Relaxed structures: Cu2SbPS8

In Cu2SbPS8, every P atom was replaced by N or As. Each began in the structure of Cu2SbPS8, and the atoms and the lattice relaxed within its symmetry.

Cu2SbPS8 (C2), relaxed in PBEsol+D3(BJ) (VASP):
{"group": "C2", "cell": {"a": 12.057, "b": 8.005, "c": 5.408, "beta": 100.79}, "sites": [["Cu", "4c", 0.2407, 0.7462, 0.7456], ["P", "2b", 0, 0.7481, 0.5], ["S", "4c", 0.0859, 0.8725, 0.8072], ["S", "4c", 0.11, 0.1219, 0.3482], ["S", "4c", 0.1347, 0.622, 0.4152], ["S", "4c", 0.1688, 0.3839, 0.9229], ["Sb", "2a", 0, 0.2591, 0]]}

Cu2SbPS8 (C2), relaxed in vdW-DF3-opt2 (Quantum ESPRESSO):
{"group": "C2", "cell": {"a": 12.318, "b": 8.575, "c": 5.545, "beta": 102.12}, "sites": [["Cu", "4c", 0.2411, 0.7486, 0.7434], ["P", "2b", 0, 0.7496, 0.5], ["S", "4c", 0.0879, 0.8684, 0.8015], ["S", "4c", 0.1132, 0.1229, 0.3409], ["S", "4c", 0.1323, 0.629, 0.4203], ["S", "4c", 0.1639, 0.3794, 0.9312], ["Sb", "2a", 0, 0.2539, 0]]}

Cu2SbPS8 (C2), relaxed in r2SCAN+D3(BJ)-ATM+SOC (our DFT code):
{"group": "C2", "cell": {"a": 12.335, "b": 8.799, "c": 5.676, "beta": 103.77}, "sites": [["Cu", "4c", 0.2414, 0.2494, 0.2439], ["P", "2a", 0, 0.2505, 0], ["S", "4c", 0.0891, 0.3657, 0.2944], ["S", "4c", 0.1145, 0.6243, 0.8315], ["S", "4c", 0.1305, 0.1333, 0.9275], ["S", "4c", 0.1595, 0.8763, 0.4374], ["Sb", "2b", 0, 0.7514, 0.5]]}

Cu2SbNS8 (C2), relaxed in rVV10 (our DFT code):
{"group": "C2", "cell": {"a": 12.482, "b": 8.737, "c": 5.265, "beta": 104.99}, "sites": [["Cu", "4c", 0.2376, 0.2475, 0.2347], ["N", "2a", 0, 0.2502, 0], ["S", "4c", 0.0837, 0.3549, 0.2828], ["S", "4c", 0.1092, 0.1402, 0.9105], ["S", "4c", 0.121, 0.6108, 0.8451], ["S", "4c", 0.1582, 0.8938, 0.4388], ["Sb", "2b", 0, 0.7555, 0.5]]}

Cu2SbNS8 (C2), relaxed in HSE06+D3(BJ) (our DFT code):
{"group": "C2", "cell": {"a": 12.159, "b": 8.719, "c": 5.238, "beta": 105.27}, "sites": [["Cu", "4c", 0.2392, 0.2481, 0.2415], ["N", "2a", 0, 0.2532, 0], ["S", "4c", 0.0842, 0.3537, 0.2788], ["S", "4c", 0.1109, 0.1479, 0.9181], ["S", "4c", 0.1204, 0.6101, 0.8388], ["S", "4c", 0.155, 0.8878, 0.4291], ["Sb", "2b", 0, 0.7517, 0.5]]}

Cu2SbAsS8 (C2), relaxed in rVV10 (our DFT code):
{"group": "C2", "cell": {"a": 12.53, "b": 8.815, "c": 5.525, "beta": 100.44}, "sites": [["As", "2b", 0, 0.749, 0.5], ["Cu", "4c", 0.2449, 0.7493, 0.7458], ["S", "4c", 0.0956, 0.8704, 0.8188], ["S", "4c", 0.109, 0.1246, 0.3401], ["S", "4c", 0.1438, 0.6256, 0.4227], ["S", "4c", 0.1611, 0.3793, 0.9288], ["Sb", "2a", 0, 0.2528, 0]]}

Cu2SbAsS8 (C2), relaxed in PBEsol+D3(BJ) (VASP):
{"group": "C2", "cell": {"a": 12.137, "b": 7.973, "c": 5.413, "beta": 99.07}, "sites": [["As", "2b", 0, 0.7492, 0.5], ["Cu", "4c", 0.2445, 0.7476, 0.7473], ["S", "4c", 0.0935, 0.876, 0.8257], ["S", "4c", 0.1063, 0.1221, 0.3491], ["S", "4c", 0.1481, 0.6197, 0.417], ["S", "4c", 0.1674, 0.3827, 0.9203], ["Sb", "2a", 0, 0.2547, 0]]}

Cu2SbAsS8 (C2), relaxed in vdW-DF3-opt2 (Quantum ESPRESSO):
{"group": "C2", "cell": {"a": 12.387, "b": 8.528, "c": 5.556, "beta": 100.24}, "sites": [["As", "2b", 0, 0.7503, 0.5], ["Cu", "4c", 0.2449, 0.7492, 0.7464], ["S", "4c", 0.0956, 0.8725, 0.8195], ["S", "4c", 0.1088, 0.1229, 0.3397], ["S", "4c", 0.1462, 0.6257, 0.4237], ["S", "4c", 0.1632, 0.3786, 0.9287], ["Sb", "2a", 0, 0.2518, 0]]}

Cu2SbAsS8 (C2), relaxed in r2SCAN+D3(BJ)-ATM+SOC (our DFT code):
{"group": "C2", "cell": {"a": 12.383, "b": 8.707, "c": 5.723, "beta": 102.09}, "sites": [["As", "2b", 0, 0.7516, 0.5], ["Cu", "4c", 0.2448, 0.7495, 0.7467], ["S", "4c", 0.0957, 0.8701, 0.8088], ["S", "4c", 0.11, 0.1244, 0.3293], ["S", "4c", 0.143, 0.6299, 0.4319], ["S", "4c", 0.1596, 0.3754, 0.9364], ["Sb", "2a", 0, 0.2497, 0]]}

Cu2SbAsS8 (C2), relaxed in HSE06+D3(BJ) (our DFT code):
{"group": "C2", "cell": {"a": 12.253, "b": 8.535, "c": 5.516, "beta": 101.61}, "sites": [["As", "2b", 0, 0.7518, 0.5], ["Cu", "4c", 0.2449, 0.7495, 0.7465], ["S", "4c", 0.0961, 0.8712, 0.8174], ["S", "4c", 0.1098, 0.1231, 0.3379], ["S", "4c", 0.1428, 0.6289, 0.4225], ["S", "4c", 0.1593, 0.3766, 0.927], ["Sb", "2a", 0, 0.2496, 0]]}

Cu2SbAsS8 (C2), relaxed in LDA (SIESTA):
{"group": "C2", "cell": {"a": 12.227, "b": 8.128, "c": 5.289, "beta": 97.66}, "sites": [["As", "2b", 0, 0.7473, 0.5], ["Cu", "4c", 0.2447, 0.7474, 0.7472], ["S", "4c", 0.0937, 0.8769, 0.8309], ["S", "4c", 0.1054, 0.1212, 0.3532], ["S", "4c", 0.1496, 0.6178, 0.4101], ["S", "4c", 0.169, 0.3841, 0.913], ["Sb", "2a", 0, 0.2578, 0]]}

Cu2SbAsS8 (C2), held on the lattice of Cu2SbPS8, relaxed in r2SCAN+D3(BJ) (our DFT code):
{"group": "C2", "cell": {"a": 12.316, "b": 8.732, "c": 5.644, "beta": 103.57}, "sites": [["As", "2a", 0, 0.2513, 0], ["Cu", "4c", 0.245, 0.2495, 0.2469], ["S", "4c", 0.0977, 0.3707, 0.3143], ["S", "4c", 0.1118, 0.6228, 0.8344], ["S", "4c", 0.141, 0.129, 0.9262], ["S", "4c", 0.1573, 0.8773, 0.4307], ["Sb", "2b", 0, 0.7503, 0.5]]}

Cu2SbAsS8 (C2), held on the lattice of Cu2SbPS8, relaxed in rVV10 (our DFT code):
{"group": "C2", "cell": {"a": 12.449, "b": 8.853, "c": 5.517, "beta": 102.17}, "sites": [["As", "2b", 0, 0.7489, 0.5], ["Cu", "4c", 0.2451, 0.7493, 0.7462], ["S", "4c", 0.0972, 0.8711, 0.8217], ["S", "4c", 0.1106, 0.1229, 0.3424], ["S", "4c", 0.1421, 0.6249, 0.4201], ["S", "4c", 0.159, 0.3809, 0.926], ["Sb", "2a", 0, 0.253, 0]]}

Cu2SbAsS8 (C2), held on the lattice of Cu2SbPS8, relaxed in HSE06+D3(BJ) (our DFT code):
{"group": "C2", "cell": {"a": 12.197, "b": 8.643, "c": 5.46, "beta": 103.16}, "sites": [["As", "2a", 0, 0.2516, 0], ["Cu", "4c", 0.2451, 0.2495, 0.2467], ["S", "4c", 0.0981, 0.3717, 0.3213], ["S", "4c", 0.1118, 0.6216, 0.8412], ["S", "4c", 0.1406, 0.1284, 0.9187], ["S", "4c", 0.1568, 0.878, 0.4233], ["Sb", "2b", 0, 0.75, 0.5]]}

Cu2SbAsS8 (C2), held on the lattice of Cu2SbPS8, relaxed in LDA (SIESTA):
{"group": "C2", "cell": {"a": 12.114, "b": 8.113, "c": 5.333, "beta": 99.54}, "sites": [["As", "2b", 0, 0.7468, 0.5], ["Cu", "4c", 0.2448, 0.747, 0.748], ["S", "4c", 0.0946, 0.8782, 0.8317], ["S", "4c", 0.1063, 0.1196, 0.3534], ["S", "4c", 0.1484, 0.616, 0.4095], ["S", "4c", 0.168, 0.3861, 0.9115], ["Sb", "2a", 0, 0.2594, 0]]}
